Relaxed structures: MgO

One point defect at a time was put into MgO: O vacancy; Mg vacancy; F interstitial. The perfect cell has 32 atoms. Its lattice was held, and the atoms relaxed.

A neutral F interstitial in MgO (Fm-3m), 32-atom cell, spin-polarized, relaxed in PBEsol (VASP):
{"group": "R3m", "cell": {"a": 11.907, "c": 7.292}, "sites": [["F", "3a", 0, 0, 0.8521], ["Mg", "3a", 0, 0, 0.5031], ["Mg", "9b", 0.0882, 0.1764, 0.1786], ["Mg", "9b", 0.167, 0.3339, 0.8343], ["Mg", "9b", 0.1796, 0.0898, 0.8268], ["Mg", "18c", 0.0826, 0.4158, 0.1676], ["O", "3a", 0, 0, 0.1098], ["O", "9b", 0.0891, 0.1783, 0.6568], ["O", "9b", 0.1667, 0.3334, 0.3336], ["O", "9b", 0.1741, 0.087, 0.3451], ["O", "18c", 0.0005, 0.2486, 0.0005]]}
